Relaxed structures: MoSe2

In MoSe2, one Mo atom in 8 was replaced by Na, Ni or Pd. All runs used one cell of 24 atoms, in which the atoms and the lattice relaxed.

Na substituting for Mo in MoSe2 (P63/mmc), 1 in 8, spin-polarized, relaxed in r2SCAN+D3(BJ) (our DFT code):
{"group": "P-6m2", "cell": {"a": 6.687, "c": 13.028}, "sites": [["Mo", "1f", "2/3", "1/3", 0.5], ["Mo", "3j", 0.013, 0.5065, 0], ["Mo", "3k", 0.1667, 0.3334, 0.5], ["Na", "1a", 0, 0, 0], ["Se", "2g", 0, 0, 0.374], ["Se", "2i", "2/3", "1/3", 0.1221], ["Se", "6n", 0.1774, 0.3547, 0.1336], ["Se", "6n", 0.5002, 0.0004, 0.374]]}

Na substituting for Mo in MoSe2 (P63/mmc), 1 in 8, spin-polarized, relaxed in rVV10 (our DFT code):
{"group": "P-6m2", "cell": {"a": 6.806, "c": 13.078}, "sites": [["Mo", "1f", "2/3", "1/3", 0.5], ["Mo", "3j", 0.0126, 0.5063, 0], ["Mo", "3k", 0.1667, 0.3334, 0.5], ["Na", "1a", 0, 0, 0], ["Se", "2g", 0, 0, 0.3722], ["Se", "2i", "2/3", "1/3", 0.1239], ["Se", "6n", 0.1762, 0.3523, 0.1344], ["Se", "6n", 0.5002, 0.0003, 0.3722]]}

Na substituting for Mo in MoSe2 (P63/mmc), 1 in 8, spin-polarized, relaxed in HSE06+D3(BJ) (VASP):
{"group": "P-6m2", "cell": {"a": 6.541, "c": 12.456}, "sites": [["Mo", "1f", "2/3", "1/3", 0.5], ["Mo", "3j", 0.0116, 0.5058, 0], ["Mo", "3k", 0.1668, 0.3336, 0.5], ["Na", "1a", 0, 0, 0], ["Se", "2g", 0, 0, 0.3683], ["Se", "2i", "2/3", "1/3", 0.1278], ["Se", "6n", 0.176, 0.352, 0.1389], ["Se", "6n", 0.5003, 0.0005, 0.3682]]}

Ni substituting for Mo in MoSe2 (P63/mmc), 1 in 8, relaxed in r2SCAN+D3(BJ) (our DFT code):
{"group": "P-6m2", "cell": {"a": 6.633, "c": 12.911}, "sites": [["Mo", "1f", "2/3", "1/3", 0.5], ["Mo", "3j", 0.503, 0.006, 0], ["Mo", "3k", 0.1667, 0.3334, 0.5], ["Ni", "1a", 0, 0, 0], ["Se", "2g", 0, 0, 0.3723], ["Se", "2i", "2/3", "1/3", 0.1295], ["Se", "6n", 0.0002, 0.5001, 0.3721], ["Se", "6n", 0.1637, 0.3274, 0.1232]]}

Ni substituting for Mo in MoSe2 (P63/mmc), 1 in 8, relaxed in rVV10 (our DFT code):
{"group": "P-6m2", "cell": {"a": 6.747, "c": 13.022}, "sites": [["Mo", "1f", "2/3", "1/3", 0.5], ["Mo", "3j", 0.5031, 0.0061, 0], ["Mo", "3k", 0.1667, 0.3334, 0.5], ["Ni", "1a", 0, 0, 0], ["Se", "2g", 0, 0, 0.371], ["Se", "2i", "2/3", "1/3", 0.1308], ["Se", "6n", 0.0002, 0.5001, 0.3708], ["Se", "6n", 0.164, 0.3281, 0.1245]]}

Ni substituting for Mo in MoSe2 (P63/mmc), 1 in 8, relaxed in HSE06+D3(BJ) (VASP):
{"group": "P-6m2", "cell": {"a": 6.486, "c": 12.386}, "sites": [["Mo", "1f", "2/3", "1/3", 0.5], ["Mo", "3j", 0.5033, 0.0065, 0], ["Mo", "3k", 0.1667, 0.3335, 0.5], ["Ni", "1a", 0, 0, 0], ["Se", "2g", 0, 0, 0.367], ["Se", "2i", "2/3", "1/3", 0.135], ["Se", "6n", 0.0003, 0.5002, 0.3666], ["Se", "6n", 0.1636, 0.3271, 0.1286]]}

Pd substituting for Mo in MoSe2 (P63/mmc), 1 in 8, spin-polarized, relaxed in r2SCAN+D3(BJ) (our DFT code):
{"group": "Amm2", "cell": {"a": 13.001, "b": 6.579, "c": 11.603}, "sites": [["Mo", "2a", 0, 0, 0.6577], ["Mo", "2b", 0.5, 0, 0.3343], ["Mo", "2b", 0.5, 0, 0.8333], ["Mo", "4d", 0, 0.2495, 0.4113], ["Mo", "4e", 0.5, 0.25, 0.584], ["Pd", "2a", 0, 0, 0.1989], ["Se", "4c", 0.1257, 0, 0.8244], ["Se", "4c", 0.1354, 0, 0.3522], ["Se", "4c", 0.3728, 0, 0.6673], ["Se", "4c", 0.3731, 0, 0.1682], ["Se", "8f", 0.1252, 0.2417, 0.0804], ["Se", "8f", 0.3732, 0.2492, 0.9179]]}

Pd substituting for Mo in MoSe2 (P63/mmc), 1 in 8, spin-polarized, relaxed in rVV10 (our DFT code):
{"group": "Amm2", "cell": {"a": 13.113, "b": 6.691, "c": 11.803}, "sites": [["Mo", "2a", 0, 0, 0.6581], ["Mo", "2b", 0.5, 0, 0.3344], ["Mo", "2b", 0.5, 0, 0.8333], ["Mo", "4d", 0, 0.2486, 0.4108], ["Mo", "4e", 0.5, 0.2499, 0.5841], ["Pd", "2a", 0, 0, 0.1989], ["Se", "4c", 0.1269, 0, 0.8246], ["Se", "4c", 0.1375, 0, 0.3524], ["Se", "4c", 0.3715, 0, 0.6674], ["Se", "4c", 0.3719, 0, 0.1683], ["Se", "8f", 0.1265, 0.2421, 0.0801], ["Se", "8f", 0.372, 0.2491, 0.918]]}
